Relaxed structures: Ga3AlAs4

In Ga3AlAs4, one Al atom in 4 was replaced by Be or Ge. All runs used one cell of 32 atoms, in which the atoms and the lattice relaxed.

Be substituting for Al in Ga3AlAs4 (Amm2), 1 in 4, relaxed in PBE (GPAW):
{"group": "Cmm2", "cell": {"a": 8.098, "b": 16.21, "c": 11.423}, "sites": [["Al", "2b", 0, 0.5, 0.996], ["Al", "4e", 0, 0.2512, 0.4997], ["As", "4c", 0.25, 0.25, 0.3735], ["As", "4c", 0.25, 0.25, 0.8752], ["As", "4d", 0.2351, 0, 0.8857], ["As", "4d", 0.25, 0, 0.3732], ["As", "4e", 0, 0.1159, 0.1149], ["As", "4e", 0, 0.126, 0.625], ["As", "4e", 0, 0.3752, 0.1232], ["As", "4e", 0, 0.3754, 0.6272], ["Be", "2a", 0, 0, 0.9998], ["Ga", "2a", 0, 0, 0.5006], ["Ga", "2b", 0, 0.5, 0.5007], ["Ga", "4e", 0, 0.2471, 0.0027], ["Ga", "8f", 0.245, 0.1249, 0.2458], ["Ga", "8f", 0.2487, 0.1219, 0.7547]]}

Ge substituting for Al in Ga3AlAs4 (Amm2), 1 in 4, relaxed in PBE (GPAW):
{"group": "Cmm2", "cell": {"a": 8.216, "b": 16.303, "c": 11.537}, "sites": [["Al", "2b", 0, 0.5, 0.0029], ["Al", "4e", 0, 0.2493, 0.4988], ["As", "4c", 0.25, 0.25, 0.3763], ["As", "4c", 0.25, 0.25, 0.8756], ["As", "4d", 0.2396, 0.5, 0.874], ["As", "4d", 0.2498, 0, 0.3765], ["As", "4e", 0, 0.1249, 0.1269], ["As", "4e", 0, 0.1255, 0.6255], ["As", "4e", 0, 0.3738, 0.6233], ["As", "4e", 0, 0.3749, 0.1253], ["Ga", "2a", 0, 0, 0.5009], ["Ga", "2b", 0, 0.5, 0.5002], ["Ga", "4e", 0, 0.2497, 0.9994], ["Ga", "8f", 0.2483, 0.3753, 0.2509], ["Ga", "8f", 0.2485, 0.3742, 0.7486], ["Ge", "2a", 0, 0, 0.9949]]}
